Relaxed structures: W2S3Se

The amount of Nb in W2S3Se was varied, by putting it in place of one W atom (next to 3 S and 3 Se) in cells of 36 and 12 atoms. In each cell the atoms and the lattice relaxed.

W2S3Se (P-3m1), relaxed in PBE+D3(BJ) (VASP):
{"group": "P-3m1", "cell": {"a": 3.184, "c": 24.606}, "sites": [["S", "2d", "1/3", "2/3", 0.3136], ["S", "2d", "1/3", "2/3", 0.4407], ["S", "2d", "1/3", "2/3", 0.8048], ["Se", "2d", "1/3", "2/3", 0.9384], ["W", "2d", "1/3", "2/3", 0.1321], ["W", "2d", "1/3", "2/3", 0.6229]]}

Nb substituting for W (next to 3 S and 3 Se) in W2S3Se (P-3m1), 8.33% Nb, spin-polarized, relaxed in PBE+D3(BJ) (VASP):
{"group": "P31m", "cell": {"a": 5.541, "c": 24.43}, "sites": [["Nb", "1a", 0, 0, 0.1331], ["S", "1a", 0, 0, 0.3126], ["S", "1a", 0, 0, 0.4402], ["S", "1a", 0, 0, 0.8047], ["S", "2b", "1/3", "2/3", 0.3126], ["S", "2b", "1/3", "2/3", 0.4402], ["S", "2b", "1/3", "2/3", 0.8047], ["S", "3c", 0, 0.3333, 0.6868], ["S", "3c", 0, 0.3333, 0.5593], ["S", "3c", 0, 0.3403, 0.196], ["Se", "1a", 0, 0, 0.9387], ["Se", "2b", "1/3", "2/3", 0.9386], ["Se", "3c", 0, 0.3375, 0.0616], ["W", "1a", 0, 0, 0.6231], ["W", "2b", "1/3", "2/3", 0.1328], ["W", "2b", "1/3", "2/3", 0.6231], ["W", "3c", 0, 0.3333, 0.8678], ["W", "3c", 0, 0.3333, 0.3764]]}
